Computed properties of GaTaO4 (Immm)

This crystal was built from GaTaO4 (Cmmm) by rearranging the Ga and Ta atoms into a pattern of space group Immm.

Method
HSE06: hybrid DFT, gave the structure
r2SCAN: meta-GGA DFT, relaxed for itself
RS-DDH+SOC: dielectric-dependent hybrid DFT, at the HSE06 geometry
SevenNet-0: machine-learned potential, relaxed for itself

Computing times, on virtual CPUs of a shared AMD EPYC server
Method | k-points | One run
HSE06 | 4×4×4 | 2 min on 4 CPUs
r2SCAN | 4×4×4 | 71 s on 1 CPU
r2SCAN+D3(BJ) | 4×4×4 | 64 s on 1 CPU
RS-DDH+SOC | 2×2×2 | 4 min on 4 CPUs
SevenNet-0 | n/a | under 1 s on 1 CPU
One run is the wall time to compute the 24-atom cell from scratch, at fixed geometry with those k-points, plus any analysis of its bands, orbitals and charges, which differs between methods. One run of RS-DDH+SOC leaves out the run for its permittivity.

RS-DDH is a range-separated dielectric-dependent hybrid on PBE, with a quarter of exact exchange within the Thomas-Fermi range and a share 1/ε∞ beyond it. By the cell's electronic permittivity in r2SCAN, 1/ε∞ is 20.7%.

Structure
Orthorhombic, Immm (No. 71), with a = 6.551 Å, b = 6.576 Å, c = 12.129 Å
O 8m (0.196, 0, 0.2498), 4e (0.204, 0, 0), 4f (0.193, 0, 1/2), 8l (0, 0.300, 0.3708), 8l (0, 0.304, 0.1263)
Ga 4i (0, 0, 0.1123), 2b (1/2, 0, 0), 2d (0, 1/2, 0)
Ta 4i (0, 0, 0.3716), 4j (0, 1/2, 0.2439)

Ta has 6 O at 1.92 to 2.02 Å; Ga has 6 O at 1.91 to 2.10 Å.

Properties
Property | Method and value
Band gap (eV) | HSE06 gives 3.82, r2SCAN gives 2.61, RS-DDH+SOC gives 4.22
Formation energy (eV/atom) | HSE06 gives −2.474, r2SCAN gives −2.625, SevenNet-0 gives −2.414
Volume per atom (Å³) | HSE06 gives 10.89, r2SCAN gives 10.89, SevenNet-0 gives 11.28
Harmonic-mean electron mass (m_e) | r2SCAN gives 1.193
Harmonic-mean hole mass (m_e) | r2SCAN gives 2.26

In HSE06 the gap is direct in this ordered cell.

Experiment
A sample of this composition has been made, with a cell that fits P2/c (Wei et al., 2022).

Stability
At 0 K, PBEsol in a DFT program finds no imaginary vibration at the zone centre. In HSE06 another ordering, of space group Cmmm, lies 32 meV/atom lower.